Relaxed structures: PbS

The amount of Ir in PbS was varied, by putting it in place of one Pb atom in cells of 54, 32 and 16 atoms. In each cell the atoms and the lattice relaxed.

Ir substituting for Pb in PbS (Fm-3m), 3.7% Ir, relaxed in r2SCAN:
{"group": "Fm-3m", "cell": {"a": 17.828}, "sites": [["Ir", "4a", 0, 0, 0], ["Pb", "24e", 0, 0, 0.3332], ["Pb", "32f", 0.1669, 0.1669, 0.3331], ["Pb", "48h", 0, 0.1645, 0.1645], ["S", "4b", 0, 0, 0.5], ["S", "24e", 0, 0, 0.1378], ["S", "32f", 0.1661, 0.1661, 0.1661], ["S", "48i", 0, 0.1648, 0.3352]]}

Ir substituting for Pb in PbS (Fm-3m), 3.7% Ir, relaxed in PBEsol:
{"group": "Fm-3m", "cell": {"a": 17.609}, "sites": [["Ir", "4a", 0, 0, 0], ["Pb", "24e", 0, 0, 0.3322], ["Pb", "32f", 0.167, 0.167, 0.333], ["Pb", "48h", 0, 0.165, 0.165], ["S", "4b", 0, 0, 0.5], ["S", "24e", 0, 0, 0.1376], ["S", "32f", 0.1662, 0.1662, 0.1662], ["S", "48i", 0, 0.1649, 0.3351]]}

Ir substituting for Pb in PbS (Fm-3m), 3.7% Ir, relaxed in r2SCAN+rVV10:
{"group": "Fm-3m", "cell": {"a": 17.723}, "sites": [["Ir", "4a", 0, 0, 0], ["Pb", "24e", 0, 0, 0.3322], ["Pb", "32f", 0.1669, 0.1669, 0.3331], ["Pb", "48h", 0, 0.1648, 0.1648], ["S", "4b", 0, 0, 0.5], ["S", "24e", 0, 0, 0.1384], ["S", "32f", 0.1662, 0.1662, 0.1662], ["S", "48i", 0, 0.1649, 0.3351]]}

Ir substituting for Pb in PbS (Fm-3m), 6.25% Ir, spin-polarized, relaxed in r2SCAN:
{"group": "Im-3m", "cell": {"a": 11.841}, "sites": [["Ir", "2a", 0, 0, 0], ["Pb", "6b", 0, 0, 0.5], ["Pb", "24h", 0, 0.2469, 0.2469], ["S", "8c", 0.25, 0.25, 0.25], ["S", "12d", 0, 0.25, 0.5], ["S", "12e", 0, 0, 0.2098]]}

Ir substituting for Pb in PbS (Fm-3m), 6.25% Ir, spin-polarized, relaxed in PBEsol:
{"group": "Im-3m", "cell": {"a": 11.703}, "sites": [["Ir", "2a", 0, 0, 0], ["Pb", "6b", 0, 0, 0.5], ["Pb", "24h", 0, 0.2474, 0.2474], ["S", "8c", 0.25, 0.25, 0.25], ["S", "12d", 0, 0.25, 0.5], ["S", "12e", 0, 0, 0.2084]]}

Ir substituting for Pb in PbS (Fm-3m), 12.5% Ir, relaxed in r2SCAN:
{"group": "R3m", "cell": {"a": 8.297, "c": 20.3}, "sites": [["Ir", "3a", 0, 0, 0.0014], ["Pb", "3a", 0, 0, 0.4808], ["Pb", "9b", 0.0035, 0.5017, 0.5011], ["Pb", "9b", 0.1698, 0.3397, 0.3295], ["S", "3a", 0, 0, 0.2505], ["S", "3a", 0, 0, 0.7507], ["S", "9b", 0.0192, 0.5096, 0.7438], ["S", "9b", 0.1995, 0.3991, 0.6003]]}

Ir substituting for Pb in PbS (Fm-3m), 12.5% Ir, relaxed in PBEsol:
{"group": "R3m", "cell": {"a": 8.181, "c": 20.056}, "sites": [["Ir", "3a", 0, 0, 0.0022], ["Pb", "3a", 0, 0, 0.4783], ["Pb", "9b", 0.0036, 0.5018, 0.5002], ["Pb", "9b", 0.1696, 0.3391, 0.3288], ["S", "3a", 0, 0, 0.2488], ["S", "3a", 0, 0, 0.7489], ["S", "9b", 0.032, 0.516, 0.7408], ["S", "9b", 0.1985, 0.3969, 0.5991]]}

Ir substituting for Pb in PbS (Fm-3m), 12.5% Ir, relaxed in r2SCAN+rVV10:
{"group": "R3m", "cell": {"a": 8.25, "c": 20.131}, "sites": [["Ir", "3a", 0, 0, 0.9995], ["Pb", "3a", 0, 0, 0.5184], ["Pb", "9b", 0.006, 0.503, 0.0051], ["Pb", "9b", 0.1683, 0.3365, 0.8339], ["S", "3a", 0, 0, 0.251], ["S", "3a", 0, 0, 0.7511], ["S", "9b", 0.064, 0.532, 0.7349], ["S", "9b", 0.1771, 0.3543, 0.5912]]}
